Crystal record: SnPtS2Se2 (P2/m)

SnPtS2Se2 was built from HfPtS2Se2 (P2/m; itself made from HfSe2 by substitution) by replacing Hf by Sn.

VASP relaxed the cell in PBE+D3(BJ), with PBE PAW potentials (S, Se, Sn_d, Pt), a 450 eV cutoff, Gaussian smearing of 0.02 eV. That geometry also served for the hybrid B3LYP (our DFT code). A copy was also relaxed with LDA+SOC (our DFT code) and r2SCAN+D3(BJ)-ATM (our DFT code).

Computing times, on virtual CPUs of a shared Intel Xeon (Granite Rapids) server
Method | k-points | One run
PBE+D3(BJ) (VASP) | 4×6×4 | not given
LDA+SOC (our DFT code) | 4×6×4 | 1.8 min on 1 CPU
r2SCAN+D3(BJ)-ATM (our DFT code) | 4×6×4 | 31 s on 1 CPU
B3LYP (our DFT code) | 2×4×2 | 97 s on 1 CPU
One run is the wall time to compute the 6-atom cell from scratch, at fixed geometry with those k-points, plus any analysis of its bands, orbitals and charges, which differs between methods.

The B3LYP k-mesh misses a band edge, which was reached by a step of 0.25 eV along the PBE+D3(BJ) bands. The formation energy's elemental references include the S8 molecule.

Property | Method and value
Band gap (eV) | PBE+D3(BJ) gives 0.27, B3LYP gives 1.28, r2SCAN+D3(BJ)-ATM gives 1.12
Formation energy (eV/atom) | PBE+D3(BJ) gives −0.451, r2SCAN+D3(BJ)-ATM gives −0.526
Volume per atom (Å³) | PBE+D3(BJ) gives 21.59, LDA+SOC gives 20.89, r2SCAN+D3(BJ)-ATM gives 22.88
Highest TO phonon at Γ (cm⁻¹) | PBE+D3(BJ) gives 301

At 0 K, PBE+D3(BJ) finds no imaginary vibration at the zone centre.

{"space_group": "P2/m (No. 10)", "abc_angstrom": [5.417, 3.736, 6.403], "angles": [90, 91.17, 90], "sites": [["S", "2m", 0.2499, 0, 0.6945], ["Se", "2n", 0.2625, 0.5, 0.1514], ["Sn", "1f", 0, 0.5, 0.5], ["Pt", "1a", 0, 0, 0]]}

Sn has 4 S at 2.61 and 2 Se at 2.67 Å; Pt has 2 S at 2.40 and 4 Se at 2.53 Å.